Relaxed structures: Bi4SeS

One point defect at a time was put into Bi4SeS: S vacancy; Bi vacancy (next to 3 Bi and 3 S). The perfect cell has 36 atoms. Its lattice was held, and the atoms relaxed.

Bi4SeS (P-3m1), relaxed in PBE+D3(BJ) (VASP):
{"group": "P-3m1", "cell": {"a": 4.136, "c": 23.766}, "sites": [["Bi", "2c", 0, 0, 0.1352], ["Bi", "2d", "1/3", "2/3", 0.4583], ["Bi", "2d", "1/3", "2/3", 0.6991], ["Bi", "2d", "1/3", "2/3", 0.947], ["S", "2c", 0, 0, 0.3647], ["Se", "2d", "1/3", "2/3", 0.2267]]}

A neutral S vacancy in Bi4SeS (P-3m1), 36-atom cell, relaxed in PBE+D3(BJ) (VASP):
{"group": "P31m", "cell": {"a": 7.163, "c": 23.766}, "sites": [["Bi", "1a", 0, 0, 0.1319], ["Bi", "1a", 0, 0, 0.8607], ["Bi", "2b", "1/3", "2/3", 0.1359], ["Bi", "2b", "1/3", "2/3", 0.8645], ["Bi", "3c", 0, 0.3394, 0.0541], ["Bi", "3c", 0, 0.342, 0.3053], ["Bi", "3c", 0, 0.3472, 0.5385], ["Bi", "3c", 0, 0.6684, 0.6972], ["Bi", "3c", 0, 0.6721, 0.9454], ["Bi", "3c", 0, 0.6867, 0.4565], ["S", "1a", 0, 0, 0.6309], ["S", "2b", "1/3", "2/3", 0.3673], ["S", "2b", "1/3", "2/3", 0.6344], ["Se", "3c", 0, 0.3348, 0.7718], ["Se", "3c", 0, 0.6491, 0.2336]]}

A neutral Bi vacancy (next to 3 Bi and 3 S) in Bi4SeS (P-3m1), 36-atom cell, relaxed in PBE+D3(BJ) (VASP):
{"group": "P31m", "cell": {"a": 7.163, "c": 23.766}, "sites": [["Bi", "1a", 0, 0, 0.0522], ["Bi", "1a", 0, 0, 0.3028], ["Bi", "2b", "1/3", "2/3", 0.0537], ["Bi", "2b", "1/3", "2/3", 0.3044], ["Bi", "2b", "1/3", "2/3", 0.5372], ["Bi", "3c", 0, 0.2828, 0.465], ["Bi", "3c", 0, 0.3343, 0.9453], ["Bi", "3c", 0, 0.3349, 0.6949], ["Bi", "3c", 0, 0.667, 0.1358], ["Bi", "3c", 0, 0.6701, 0.8613], ["S", "3c", 0, 0.6623, 0.6322], ["S", "3c", 0, 0.6661, 0.3688], ["Se", "1a", 0, 0, 0.772], ["Se", "2b", "1/3", "2/3", 0.7709], ["Se", "3c", 0, 0.3352, 0.2298]]}
